Relaxed structures: AlGa2N3

Films of AlGa2N3 with (10-10) faces were cut to different thicknesses. Each has the bulk's composition, and bare surfaces. Indices refer to the conventional cell of the ordered crystal (P-3m1). On the cubic axes of the simpler crystal in which Ga and Al aren't told apart, (10-10) is of the type {211}. The in-plane lattice was held at the bulk's, and all atoms relaxed.

The (10-10) surface of AlGa2N3 (P-3m1), 5.2 Å film, relaxed in PBE (VASP):
12
Lattice="2.974 0 0 0 7.292 0 0 0 17.2927" pbc="T T F"
N 0 2.505 6.684
Ga 0 6.01 6.694
Al 1.487 3.405 7.409
N 1.487 7.06 7.487
Ga 0 1.135 7.927
N 0 4.624 7.971
N 1.487 2.668 9.322
Ga 1.487 6.157 9.365
N 0 0.232 9.806
Al 0 3.887 9.884
Ga 1.487 1.282 10.599
N 1.487 4.787 10.609

The (10-10) surface of AlGa2N3 (P-3m1), 7.7 Å film, relaxed in PBE (VASP):
18
Lattice="2.974 0 0 0 7.292 0 0 0 19.8683" pbc="T T F"
N 0 2.697 6.671
Ga 0 6.1 6.685
Al 1.487 3.506 7.416
N 1.487 7.185 7.389
Ga 0 1.279 7.953
N 0 4.787 8.161
N 1.487 2.506 9.171
Ga 1.487 6.08 9.178
N 0 0 9.934
Al 0 3.646 9.934
Ga 1.487 1.212 10.69
N 1.487 4.786 10.697
N 0 2.505 11.708
Ga 0 6.013 11.916
N 1.487 0.107 12.479
Al 1.487 3.786 12.452
Ga 0 1.192 13.183
N 0 4.595 13.197

The (10-10) surface of AlGa2N3 (P-3m1), 10.3 Å film, relaxed in PBE (VASP):
24
Lattice="2.974 0 0 0 7.292 0 0 0 22.444" pbc="T T F"
N 0 2.727 6.685
Ga 0 6.093 6.678
Al 1.487 3.519 7.436
N 1.487 7.19 7.353
Ga 0 1.288 7.939
N 0 4.81 8.199
Ga 1.487 6.083 9.142
N 1.487 2.494 9.157
N 0 7.284 9.934
Al 0 3.608 9.959
Ga 1.487 1.232 10.731
N 1.487 4.782 10.749
N 0 2.51 11.695
Ga 0 6.06 11.713
N 1.487 0.008 12.51
Al 1.487 3.684 12.485
Ga 0 1.209 13.302
N 0 4.798 13.287
N 1.487 2.482 14.245
Ga 1.487 6.004 14.505
Al 0 3.773 15.008
N 0 0.102 15.091
Ga 1.487 1.199 15.766
N 1.487 4.565 15.759
